Computed properties of BaZrGa8 (C2/m)

This crystal was modelled from BaHfGa8 (C2/m; itself made from EuAl4 by substitution) by replacing Hf by Zr.

PBEsol: plane-wave DFT (GPAW), gave the structure
SevenNet-l3i5: machine-learned potential, relaxed for itself

Computing times, on virtual CPUs of a shared server
Method | k-points | One run
PBEsol (GPAW) | 7×7×4 | 3.5 min on 4 CPUs
SevenNet-l3i5 | n/a | under 1 s on 1 CPU
One run is the wall time to compute the 10-atom cell from scratch, at fixed geometry with those k-points, plus any analysis of its bands, orbitals and charges, which differs between methods.

A machine-learned potential finds that this structure, once disturbed, distorts and gains at least 31 meV per atom. The density of states is a broadened average over interpolated bands, and can be 20% or more from the value at the Fermi level itself.

data_BaZrGa8
_symmetry_space_group_name_H-M 'C2/m'
_symmetry_Int_Tables_number 12
_cell_length_a 11.369
_cell_length_b 4.636
_cell_length_c 8.037
_cell_angle_alpha 90
_cell_angle_beta 109.69
_cell_angle_gamma 90
loop_
_atom_site_label
_atom_site_fract_x
_atom_site_fract_y
_atom_site_fract_z
Ga1 0.2135 0 0.3907
Ga2 0.7449 0 0.185
Ga3 0.5772 0 0.3415
Ga4 0.3472 0 0.1775
Ba1 0 0 0
Zr1 0 0 0.5

Property | Method and value
Formation energy (eV/atom) | PBEsol gives −0.302, SevenNet-l3i5 gives −0.300
Volume per atom (Å³) | PBEsol gives 19.94, SevenNet-l3i5 gives 20.77
Bulk modulus (GPa) | SevenNet-l3i5 gives 54
Density of states at E_F (states/eV per atom) | PBEsol gives 0.36

It has no band gap in PBEsol, and the states at the Fermi level are mainly Ga p and Zr d.

At 0 K, SevenNet-l3i5 finds a vibration that is very soft or unstable.